LaMgPS (R-3m)

This crystal was modelled from LaZnPS (R-3m) by replacing Zn by Mg.

We optimised the atoms and lattice with plane-wave PBEsol in VASP, keeping the symmetry. We then ran the hybrid HSE06 (VASP) on the result. For comparison we relaxed it with the machine-learned potential PET-MAD-S 1.6.

Computing times, on virtual CPUs of a shared Intel Xeon server
Method | k-points | One run
PBEsol (VASP) | 6×6×6 | 2 min on 1 CPU
r2SCAN (VASP) | 6×6×6 | 3.3 min on 4 CPUs
B3PW91 (VASP) | 4×4×4 | 3.4 min on 16 CPUs
HSE06 (VASP) | 4×4×4 | 3 min on 16 CPUs
PET-MAD-S 1.6 | n/a | under 1 s on 1 CPU
One run is the wall time to compute the 8-atom cell from scratch, at fixed geometry with those k-points, plus any analysis of its bands, orbitals and charges, which differs between methods.

The formation energy's elemental references include orthorhombic P and the S8 molecule.

The crystal is trigonal (R-3m). Its primitive cell in POSCAR format:
LaMgPS
1.0
-4.4778 0 0
2.2389 -3.8779 0
2.2389 1.2926 10.9423
P S Mg La
2 2 2 2
Direct
0.7673 0.3836 0.1509
0.2327 0.6164 0.8491
0.3961 0.1981 0.5942
0.6039 0.8019 0.4058
0.6085 0.3042 0.9127
0.3915 0.6958 0.0873
0.2168 0.1084 0.3253
0.7832 0.8916 0.6747

La has 4 S at 2.73 to 2.94 Å; Mg has 4 P at 2.61 to 2.68 Å.

Property | Method and value
Band gap (eV) | PBEsol gives 1.30, HSE06 gives 2.03
Formation energy (eV/atom) | PBEsol gives −1.428, PET-MAD-S 1.6 gives −1.663
Volume per atom (Å³) | PBEsol gives 23.75, PET-MAD-S 1.6 gives 24.81
Bulk modulus (GPa) | PBEsol gives 65, PET-MAD-S 1.6 gives 56
Harmonic-mean electron mass (m_e) | PBEsol gives 0.408
Harmonic-mean hole mass (m_e) | PBEsol gives 0.58

In PBEsol the gap is indirect; the valence edge is mainly P p and S p; the conduction edge is mainly La d and La f.

At 0 K, PBEsol finds no imaginary vibration at the zone centre.